Magnetic moments of Ba5Mn2BiO10 (I4/mmm)

The starting structure is that of Sr5Ni2BiO10 (I4/mmm), with Ni replaced by Mn, and Sr replaced by Ba.

VASP relaxed the atoms and the lattice in PBE+U, with PBE PAW potentials (O, Mn_pv, Ba_sv_GW, Bi), a 520 eV cutoff, Gaussian smearing of 0.05 eV, U = 3.9 eV on Mn d and 4×4×4 k-points along the computed cell's own vectors. r2SCAN was run once at that geometry, with no U, from the same starting spins. The spins are collinear and spin–orbit coupling is left out, so no moment has an orbital part. An atom's moment is the part within a sphere round it, so the atoms' moments needn't add up to the cell's. In a test, such moments on V to Ni lay typically 0.2 to 0.4 μB from measured ordered moments. In a test, a search of spin orders like the one below ended with antiparallel spins for three in four known antiferromagnets, and with parallel ones for seven in eight ferromagnets.

Computing times, on virtual CPUs of a shared server
Method | k-points | Work | Runs | Total CPU time
PBE+U (VASP) | 4×4×4 | 1 cell of 18 atoms, relaxed | 5 | 1.7 h
r2SCAN (VASP) | 4×4×4 | 1 cell of 18 atoms, fixed geometry | 1 | 35 min
A total includes any relaxation, mostly from another method's geometry, and further runs for band edges, spin states, other properties or references, whose cells and meshes can differ.

A machine-learned potential finds that the relaxed structure, once disturbed, distorts and gains about 70 meV per atom or more. In a metal, r2SCAN tends to overstate moments. The PBE+U formation energy is against the pure elements, each relaxed by the same method but with no U on Mn. It includes the fitted corrections of Wang et al. (2021) that the Materials Project uses: −0.687 eV for each O and −1.668 eV for each Mn. In a test on known compounds, such values lay typically 0.05 eV per atom from measured enthalpies, and over 0.18 in one case of ten. It doesn't show whether the crystal is stable against other compounds.

The crystal is tetragonal (I4/mmm). Its 18-atom cell in fractional coordinates:
a, b, c = 5.626, 5.626, 10.156 Å; α, β, γ = 106.08°, 73.92°, 90°
O 0.5 0 0.5
O 0 0.5 0.5
O 0.5 0.5 0.5
O 0 0 0.5
O 0.859 0.141 0.282
O 0.141 0.859 0.718
O 0.3773 0.6227 0.2454
O 0.6227 0.3773 0.7546
O 0 0.5 0
O 0.5 0 0
Mn 0.2454 0.7546 0.5092
Mn 0.7546 0.2454 0.4908
Ba 0 0 0
Ba 0.352 0.148 0.296
Ba 0.852 0.648 0.296
Ba 0.648 0.852 0.704
Ba 0.148 0.352 0.704
Bi 0.5 0.5 0

Spin moments in μB, in the same order of atoms:
PBE+U: −0.06 −0.06 −0.06 −0.06 −0.10 −0.10 −0.06 −0.06 0.00 0.00 3.69 3.69 −0.01 0.00 0.00 0.00 0.00 0.00
r2SCAN: 0.02 0.02 0.02 0.02 −0.04 −0.04 −0.04 −0.04 0.00 0.00 3.42 3.42 0.00 0.00 0.00 0.00 0.00 0.00

Net spin moment of the 18-atom cell: PBE+U gives 7.00 μB, r2SCAN gives 7.00 μB
Formation energy: PBE+U gives −2.516 eV/atom
Volume: PBE+U gives 16.43 Å³ per atom

In PBE+U the state given has parallel spins, and no gap or one of under 0.1 eV. Its spins started with sizes of 5 μB on Mn. The crystal was first relaxed from a start with parallel spins, and one other pattern of signs was then tried at that geometry. The first state is the one given. The other had antiparallel spins that cancel, and lay 300 meV per atom of Mn above it. An order that wasn't tried may lie lower. The relaxation kept the symmetry of the atoms and their starting spins. Any distortions of under 0.02 Å were then averaged out.